Crystal record: La4SbTe3 (Cmmm)

This crystal was built from La4AsTe3 (Cmmm) by replacing As by Sb.

r2SCAN: meta-GGA DFT (our DFT code), gave the structure
HSE06: hybrid DFT (our DFT code), relaxed for itself
PBEsol: plane-wave DFT (our DFT code), relaxed for itself
PET-MAD-S 1.6: machine-learned potential, relaxed for itself

Computing times, on virtual CPUs of a shared AMD EPYC server
Method | k-points | One run
r2SCAN (our DFT code) | 5×5×9 | 97 s on 1 CPU
r2SCAN (VASP) | 5×5×9 | not given
PBEsol (our DFT code) | 5×5×9 | 67 s on 1 CPU
r2SCAN+SOC (our DFT code) | 5×5×9 | 4.4 min on 4 CPUs
HSE12s (our DFT code) | 4×4×7 | 3.1 min on 4 CPUs
HSE06 (our DFT code) | 4×4×7 | 2.9 min on 4 CPUs
PET-MAD-S 1.6 | n/a | under 1 s on 1 CPU
One run is the wall time to compute the 8-atom cell from scratch, at fixed geometry with those k-points, plus any analysis of its bands, orbitals and charges, which differs between methods.

HSE06 tends to make a metal's bands too wide and its moments too large, so a GGA is often nearer to measurement. The density of states is a broadened average over interpolated bands, and can be 20% or more from the value at the Fermi level itself.

The crystal is orthorhombic (Cmmm). Its primitive cell in POSCAR format:
La4SbTe3
1.0
4.6045 -6.5127 0
4.6045 6.5127 0
0 0 4.6056
Sb Te La
1 3 4
Direct
0.5 0.5 0.5
0 0 0.5
0 0.5 0
0.5 0 0
0.2564 0.2564 0
0.7436 0.7436 0
0.7465 0.2535 0.5
0.2535 0.7465 0.5

At 0 K, HSE06 finds no imaginary vibration at the zone centre.

Formation energy (eV/atom): r2SCAN gives −1.791, HSE06 gives −1.771, PBEsol gives −1.541, PET-MAD-S 1.6 gives −1.798
Volume per atom (Å³): r2SCAN gives 34.53, HSE06 gives 33.97, PBEsol gives 32.88, PET-MAD-S 1.6 gives 34.16
Bulk modulus (GPa): PET-MAD-S 1.6 gives 54
Density of states at E_F (states/eV per atom): r2SCAN gives 0.55, HSE06 gives 0.44, PBEsol gives 0.56
Highest phonon at Γ (cm⁻¹): HSE06 gives 156, PET-MAD-S 1.6 gives 142

It has no band gap in r2SCAN. It has none in HSE12s or HSE06 either.